Relaxed structures: HfTe5

The amount of S in a sheet of HfTe5 was varied, by putting it in place of one Te atom (next to 2 Hf and 1 Te) in cells of 36, 24 and 12 atoms. In each cell the atoms and the in-plane lattice relaxed.

A sheet of HfTe5, relaxed in PBE (GPAW):
12
Lattice="13.7388 0 0 0 4.0356 0 0 0 18.2052" pbc="T T F"
Te 2.049 0 6.433
Te 4.82 0 6.433
Te 10.304 2.018 7.898
Hf 3.435 2.018 8.093
Te 7.786 0 8.541
Te 12.823 0 8.541
Te 0.916 2.018 9.664
Te 5.953 2.018 9.664
Hf 10.304 0 10.112
Te 3.435 0 10.307
Te 8.919 2.018 11.773
Te 11.69 2.018 11.773

A sheet of HfTe5, relaxed in RPBE (VASP):
12
Lattice="13.9453 0 0 0 4.0866 0 0 0 18.2052" pbc="T T F"
Te 2.098 0 6.36
Te 4.875 0 6.36
Te 10.459 2.043 7.946
Hf 3.486 2.043 8.04
Te 7.914 0 8.57
Te 13.004 0 8.57
Te 0.941 2.043 9.636
Te 6.031 2.043 9.636
Hf 10.459 0 10.165
Te 3.486 0 10.259
Te 9.07 2.043 11.845
Te 11.847 2.043 11.845

S substituting for Te (next to 2 Hf and 1 Te) in a sheet of HfTe5, 3.33% S, relaxed in PBE (GPAW):
36
Lattice="13.7471 0 0 0 12.0512 0 0 0 18.2052" pbc="T T F"
Te 4.784 0 6.415
Te 2.047 3.964 6.43
Te 4.818 3.997 6.445
Te 2.047 8.087 6.43
Te 4.818 8.054 6.445
S 2.347 0 6.761
Te 10.3 2.008 7.869
Te 10.309 6.026 7.871
Te 10.3 10.044 7.869
Hf 3.433 1.965 8.116
Hf 3.424 6.026 8.078
Hf 3.433 10.086 8.116
Te 7.769 0 8.536
Te 12.804 0 8.481
Te 7.776 4.019 8.531
Te 12.824 4.016 8.516
Te 7.776 8.032 8.531
Te 12.824 8.035 8.516
Te 0.892 1.984 9.643
Te 0.892 10.067 9.643
Te 5.95 2.012 9.684
Te 0.91 6.026 9.651
Te 5.938 6.026 9.658
Te 5.95 10.04 9.684
Hf 10.306 0 10.086
Hf 10.306 4.016 10.089
Hf 10.306 8.035 10.089
Te 3.42 4.02 10.306
Te 3.42 8.031 10.306
Te 3.459 0 10.371
Te 11.698 2.007 11.747
Te 11.698 10.044 11.747
Te 8.927 2.008 11.76
Te 8.924 6.026 11.758
Te 11.694 6.026 11.753
Te 8.927 10.043 11.76

S substituting for Te (next to 2 Hf and 1 Te) in a sheet of HfTe5, 5% S, relaxed in PBE (GPAW):
24
Lattice="13.7546 0 0 0 8.0123 0 0 0 18.2052" pbc="T T F"
Te 4.78 0 6.413
Te 2.047 4.006 6.435
Te 4.818 4.006 6.46
S 2.343 0 6.756
Te 10.307 2.004 7.855
Te 10.307 6.009 7.855
Hf 3.428 1.971 8.11
Hf 3.428 6.042 8.11
Te 7.758 0 8.531
Te 12.802 0 8.466
Te 7.781 4.006 8.522
Te 12.835 4.006 8.509
Te 0.89 1.982 9.639
Te 0.89 6.031 9.639
Te 5.944 2.009 9.68
Te 5.944 6.003 9.68
Hf 10.305 0 10.072
Hf 10.313 4.006 10.078
Te 3.408 4.006 10.315
Te 3.463 0 10.36
Te 11.701 2 11.738
Te 11.701 6.012 11.738
Te 8.93 2.004 11.751
Te 8.93 6.009 11.751

S substituting for Te (next to 2 Hf and 1 Te) in a sheet of HfTe5, 10% S, relaxed in PBE (GPAW):
12
Lattice="13.8191 0 0 0 3.9547 0 0 0 18.2052" pbc="T T F"
Te 4.812 0 6.475
S 2.365 0 6.785
Te 10.337 1.977 7.786
Hf 3.435 1.977 8.15
Te 12.849 0 8.397
Te 7.772 0 8.503
Te 0.866 1.977 9.61
Te 5.942 1.977 9.73
Hf 10.35 0 10.012
Te 3.44 0 10.401
Te 8.986 1.977 11.712
Te 11.762 1.977 11.671

S substituting for Te (next to 2 Hf and 1 Te) in a sheet of HfTe5, 10% S, relaxed in RPBE (VASP):
12
Lattice="14.0357 0 0 0 4.0037 0 0 0 18.2052" pbc="T T F"
Te 4.86 0 6.389
S 2.42 0 6.728
Te 10.497 2.002 7.833
Hf 3.492 2.002 8.095
Te 13.036 0 8.43
Te 7.911 0 8.531
Te 0.893 2.002 9.582
Te 6.026 2.002 9.696
Hf 10.512 0 10.067
Te 3.495 0 10.352
Te 11.926 2.002 11.743
Te 9.146 2.002 11.784
